Crystal record: MgZnGeSiP4 (I-4)

This crystal was modelled from Zn2GeSiP4 (I-4) by replacing 50% of the Zn by Mg in an ordered pattern.

Our DFT code relaxed the cell in r2SCAN, with our DFT code's soft PAW datasets, plane waves to 500 eV, Gaussian smearing of 0.02 eV. That geometry also served for the hybrid HSE06 (VASP). A copy was also relaxed with PBEsol (our DFT code).

Computing times, on virtual CPUs of a shared AMD EPYC server
Method | k-points | One run
r2SCAN (our DFT code) | 7×7×7 | 75 s on 1 CPU
PBEsol (our DFT code) | 7×7×7 | 52 s on 1 CPU
r2SCAN+D3(BJ)-ATM (our DFT code) | 7×7×7 | 42 s on 1 CPU
HSE06 (VASP) | 4×4×4 | not given
DSH (our DFT code) | 4×4×4 | 77 s on 1 CPU
One run is the wall time to compute the 8-atom cell from scratch, at fixed geometry with those k-points, plus any analysis of its bands, orbitals and charges, which differs between methods. One run of DSH (our DFT code) leaves out the run for its permittivity.

The formation energy's elemental references include orthorhombic P.

The crystal is tetragonal (I-4). Its primitive cell in extended XYZ format, in Å:
8
Lattice="-2.7726 2.7726 5.3181 2.7726 -2.7726 5.3181 2.7726 2.7726 -5.3181" pbc="T T T"
Si 0 2.773 2.659
P 1.372 -1.255 6.72
P 1.518 1.401 -1.402
P 1.401 4.028 1.402
P 1.255 1.372 3.917
Mg 0 0 0
Zn 2.773 0 2.659
Ge 0 0 5.318

Mg has 4 P at 2.50 Å; Zn has 4 P at 2.40 Å; Si has 4 P at 2.26 Å.

Property | Method and value
Band gap (eV) | r2SCAN gives 1.58, HSE06 gives 2.09, PBEsol gives 1.21
Formation energy (eV/atom) | r2SCAN gives −0.388, PBEsol gives −0.295
Volume per atom (Å³) | r2SCAN gives 20.44, PBEsol gives 20.27
Mean static permittivity | r2SCAN gives 11.1, PBEsol gives 12.5
Bulk modulus (GPa) | PBEsol gives 79
Harmonic-mean electron mass (m_e) | r2SCAN gives 0.490, PBEsol gives 0.453

In r2SCAN the gap is indirect; the valence edge is mainly P p; the conduction edge is mainly P p and Ge s.

At 0 K, r2SCAN finds no imaginary vibration at the zone centre. Its r2SCAN energy of mixing from Zn2GeSiP4 and Mg2GeSiP4 in the I-4 structure is +17 meV/atom.